Relaxed structures: CuPbAsO4

One point defect at a time was put into CuPbAsO4: O vacancy (site 1 of 4); Cu-on-Pb antisite; O interstitial. The perfect cell has 28 atoms. Its lattice was held, and the atoms relaxed.

CuPbAsO4 (P-1), relaxed in r2SCAN:
{"group": "P-1", "cell": {"a": 4.866, "b": 5.845, "c": 7.996, "alpha": 78.24, "beta": 75.01, "gamma": 84.06}, "sites": [["As", "2i", 0.4234, 0.2007, 0.6852], ["Cu", "2i", 0.3771, 0.8089, 0.9943], ["O", "2i", 0.2252, 0.3728, 0.5602], ["O", "2i", 0.2357, 0.9662, 0.8085], ["O", "2i", 0.2701, 0.9058, 0.4368], ["O", "2i", 0.4906, 0.3672, 0.8213], ["Pb", "2i", 0.0643, 0.2917, 0.3203]]}

CuPbAsO4 (P-1), relaxed in PBEsol:
{"group": "P-1", "cell": {"a": 4.873, "b": 5.803, "c": 7.904, "alpha": 79.06, "beta": 74.62, "gamma": 84.51}, "sites": [["As", "2i", 0.4216, 0.2025, 0.6866], ["Cu", "2i", 0.3789, 0.8089, 0.992], ["O", "2i", 0.2241, 0.3767, 0.5615], ["O", "2i", 0.228, 0.9668, 0.812], ["O", "2i", 0.2701, 0.9077, 0.4377], ["O", "2i", 0.4892, 0.3719, 0.827], ["Pb", "2i", 0.0713, 0.2888, 0.3168]]}

A neutral O vacancy (site 1 of 4) in CuPbAsO4 (P-1), 28-atom cell, relaxed in r2SCAN:
27
Lattice="-4.2755 5.8034 -0.0086 -5.4567 -5.8269 -0.0187 -2.8232 1.4119 7.585" pbc="T T T"
Cu -1.748 1.105 0.028
Cu -6.56 1.099 0.054
O -6.967 -1.952 1.29
O -6.527 3.951 1.348
O -5.566 0.454 1.453
O -0.739 0.5 1.467
Pb -8.76 2.006 2.311
As -6.362 -0.761 2.36
As -5.824 5.097 2.394
Pb -3.789 2.131 2.463
O -7.623 0.003 3.203
O -2.716 0.092 3.323
O -5.26 -1.555 3.354
O -4.733 4.273 3.361
O -7.817 -2.879 4.236
O -9.757 1.362 4.295
O -4.945 1.372 4.315
As -6.326 2.224 5.071
As -6.715 -3.69 5.205
Pb -8.755 -0.761 5.18
Pb -4.06 -0.524 5.207
O -11.76 0.881 6.101
O -6.908 0.859 6.05
O -5.508 3.241 6.243
O -6.059 -2.532 6.275
Cu -10.748 0.182 7.474
Cu -5.97 0.293 7.502

A neutral O vacancy (site 1 of 4) in CuPbAsO4 (P-1), 28-atom cell, relaxed in PBEsol:
27
Lattice="-4.3062 5.7844 -0.0609 -5.4396 -5.7662 0.0097 -2.8141 1.3603 7.4853" pbc="T T T"
Cu -6.578 1.12 0.046
Cu -1.762 1.114 0.035
O -6.975 -1.953 1.233
O -6.569 3.904 1.246
O -5.539 0.457 1.392
O -0.711 0.47 1.41
Pb -8.743 2.004 2.224
As -6.357 -0.755 2.313
As -5.846 5.054 2.3
Pb -3.767 2.092 2.393
O -7.621 0.03 3.153
O -5.249 -1.568 3.304
O -2.705 0.086 3.289
O -4.76 4.21 3.275
O -7.803 -2.833 4.202
O -9.758 1.361 4.213
O -4.947 1.347 4.25
As -6.331 2.222 4.99
Pb -8.774 -0.727 5.133
As -6.698 -3.662 5.17
Pb -4.067 -0.535 5.167
O -11.788 0.883 6.021
O -6.945 0.861 5.985
O -5.513 3.244 6.184
O -6.038 -2.499 6.257
Cu -10.74 0.163 7.343
Cu -5.969 0.262 7.388

A neutral Cu-on-Pb antisite in CuPbAsO4 (P-1), 28-atom cell, spin-polarized, relaxed in r2SCAN:
28
Lattice="-4.2755 5.8034 -0.0086 -5.4567 -5.8269 -0.0187 -2.8232 1.4119 7.585" pbc="T T T"
Cu -8.318 -1.023 -0.004
Cu -1.46 1.155 0.026
Cu -6.735 1.14 0.056
O -5.963 4.2 1.122
O -7.336 -1.881 1.281
O -5.703 0.39 1.364
O -5.92 -4.992 1.646
As -6.482 -0.804 2.307
Pb -3.778 2.194 2.356
As -5.574 5.286 2.377
Cu -8.722 1.761 2.99
O -5.317 -1.717 3.127
O -2.682 0.078 3.152
O -7.597 0.013 3.315
O -4.635 4.336 3.395
O -4.975 1.278 4.147
O -7.885 -2.869 4.177
O -7.339 2.756 4.16
O -9.971 1.198 4.499
Pb -4.016 -0.884 4.886
As -6.129 2.038 5.12
Pb -8.773 -0.82 5.231
As -6.888 -3.681 5.26
O -6.834 0.839 6.115
O -6.173 -2.467 6.239
O -5.368 3.172 6.159
O -2.418 1.143 6.26
Cu -5.689 0.381 7.47

A neutral Cu-on-Pb antisite in CuPbAsO4 (P-1), 28-atom cell, spin-polarized, relaxed in PBEsol:
28
Lattice="-4.3062 5.7844 -0.0609 -5.4396 -5.7662 0.0097 -2.8141 1.3603 7.4853" pbc="T T T"
Cu -8.363 -0.907 0.023
Cu -6.728 1.179 0.04
O -5.942 4.146 1.006
O -7.358 -1.856 1.214
O -5.69 0.405 1.317
O -5.829 -4.977 1.63
As -6.494 -0.788 2.269
Pb -3.778 2.162 2.268
As -5.585 5.242 2.286
Cu -8.738 1.729 2.931
O -5.332 -1.734 3.086
O -2.693 0.069 3.07
O -7.625 0.035 3.276
O -4.683 4.266 3.332
O -4.995 1.232 4.041
O -7.372 2.743 4.109
O -7.89 -2.798 4.152
O -10.05 1.176 4.416
Pb -4.037 -0.893 4.827
As -6.134 2.009 5.04
As -6.881 -3.607 5.24
Pb -8.829 -0.795 5.2
O -6.84 0.807 6.056
O -5.312 3.123 6.082
O -6.093 -2.4 6.197
O -2.482 1.238 6.285
Cu -5.643 0.311 7.337
Cu -4.136 2.398 7.407

A neutral O interstitial in CuPbAsO4 (P-1), 28-atom cell, spin-polarized, relaxed in r2SCAN:
29
Lattice="-4.2755 5.8034 -0.0086 -5.4567 -5.8269 -0.0187 -2.8232 1.4119 7.585" pbc="T T T"
Cu -3.306 -0.837 0.061
Cu -1.742 1.297 0.059
O -7.515 0.251 0.816
O -5.134 0.116 1.335
O -6.535 4.025 1.281
O -7.089 -2.119 1.357
O -0.786 0.55 1.428
As -6.439 -0.702 2.196
Pb -8.622 2.158 2.28
As -5.832 5.146 2.359
Pb -3.703 2.132 2.49
O -5.421 -1.563 3.303
O -2.728 0.108 3.325
O -7.425 0.156 3.323
O -4.662 4.328 3.267
O -9.845 1.25 4.075
O -7.268 3.157 4.192
O -7.852 -2.909 4.327
O -5.035 1.518 4.423
Pb -8.732 -0.713 4.977
As -6.648 -3.773 5.125
Pb -4.202 -0.741 5.065
As -6.19 2.426 5.236
O -11.675 0.802 6.034
O -9.971 3.062 6.086
O -7.149 1.435 6.302
O -5.455 3.59 6.276
Cu -8.84 2.121 7.339
Cu -10.83 0.074 7.506

A neutral O interstitial in CuPbAsO4 (P-1), 28-atom cell, spin-polarized, relaxed in PBEsol:
29
Lattice="-4.3062 5.7844 -0.0609 -5.4396 -5.7662 0.0097 -2.8141 1.3603 7.4853" pbc="T T T"
Cu -3.321 -0.801 0.064
Cu -1.759 1.305 0.08
O -7.528 0.227 0.786
O -6.594 3.994 1.191
O -7.071 -2.145 1.288
O -5.129 0.127 1.282
O -0.756 0.521 1.377
As -6.438 -0.713 2.149
Pb -8.607 2.155 2.213
As -5.86 5.113 2.277
Pb -3.69 2.113 2.402
O -4.691 4.271 3.186
O -5.403 -1.581 3.251
O -2.727 0.119 3.291
O -7.405 0.171 3.291
O -9.852 1.242 3.988
O -7.278 3.177 4.12
O -7.84 -2.863 4.282
O -5.014 1.527 4.363
Pb -8.738 -0.683 4.929
Pb -4.213 -0.714 5.035
As -6.642 -3.751 5.085
As -6.191 2.434 5.162
O -11.721 0.793 5.933
O -9.993 3.072 6.008
O -7.156 1.413 6.216
O -5.465 3.603 6.244
Cu -8.855 2.087 7.208
Cu -10.804 -0.001 7.331
